InTeCl (C2/m)

This crystal was derived from RhTeCl (C2/m) by replacing Rh by In.

r2SCAN+rVV10: meta-GGA DFT (VASP), gave the structure
G0W0@HSE06: many-body GW (VASP), at the r2SCAN+rVV10 geometry
rev-vdW-DF2: plane-wave DFT (VASP), relaxed for itself

Computing times, on virtual CPUs of a shared Intel Xeon server
Method | k-points | One run
r2SCAN+rVV10 (VASP) | 11×7×11 | 5.3 min on 16 CPUs
rev-vdW-DF2 (VASP) | 11×7×11 | 2.2 min on 8 CPUs
SCAN (VASP) | 11×7×11 | 7 min on 8 CPUs
MGGAC (VASP) | 11×7×11 | 3.3 min on 6 CPUs
HSE06 (VASP) | 6×4×6 | 27 min on 16 CPUs
G0W0@HSE06 (VASP) | 4×3×4 | 1.8 h on 16 CPUs
evGW0@PBEsol (VASP) | 4×3×4 | 73 min on 16 CPUs
One run is the wall time to compute the 6-atom cell from scratch, at fixed geometry with those k-points, plus any analysis of its bands, orbitals and charges, which differs between methods.

An atom moved by 1.6 Å as the cell relaxed, so its bonds may not be those that it was built with. The G0W0@HSE06 gap is rough, as its basis and k-mesh aren't fully converged. Spin-orbit coupling is left out of the properties listed below, though the crystal holds Te.

{"space_group": "C2/m (No. 12)", "abc_angstrom": [14.528, 4.391, 7.064], "angles": [90, 113.77, 90], "sites": [["Cl", "4i", 0.0789, 0, 0.2568], ["In", "4i", 0.8578, 0, 0.0122], ["Te", "4i", 0.3579, 0, 0.2594]]}

Property | Method and value
Band gap (eV) | r2SCAN+rVV10 gives 1.60, G0W0@HSE06 gives 2.70, rev-vdW-DF2 gives 1.16
Formation energy (eV/atom) | r2SCAN+rVV10 gives −0.822, rev-vdW-DF2 gives −0.669
Volume per atom (Å³) | r2SCAN+rVV10 gives 34.36, rev-vdW-DF2 gives 34.69
Harmonic-mean hole mass (m_e) | rev-vdW-DF2 gives 0.37

In r2SCAN+rVV10 the gap is indirect; the valence edge is mainly Te p; the conduction edge is mainly In s and Te p. The self-consistent evGW0@PBEsol in the program VASP gives a band gap of 2.45 eV. Local-orbital LDA in the program SIESTA disagrees on the harmonic-mean hole mass, giving 0.74 m_e. The hybrid LC-ωPBE in the program VASP has no result, as it failed a test of convergence.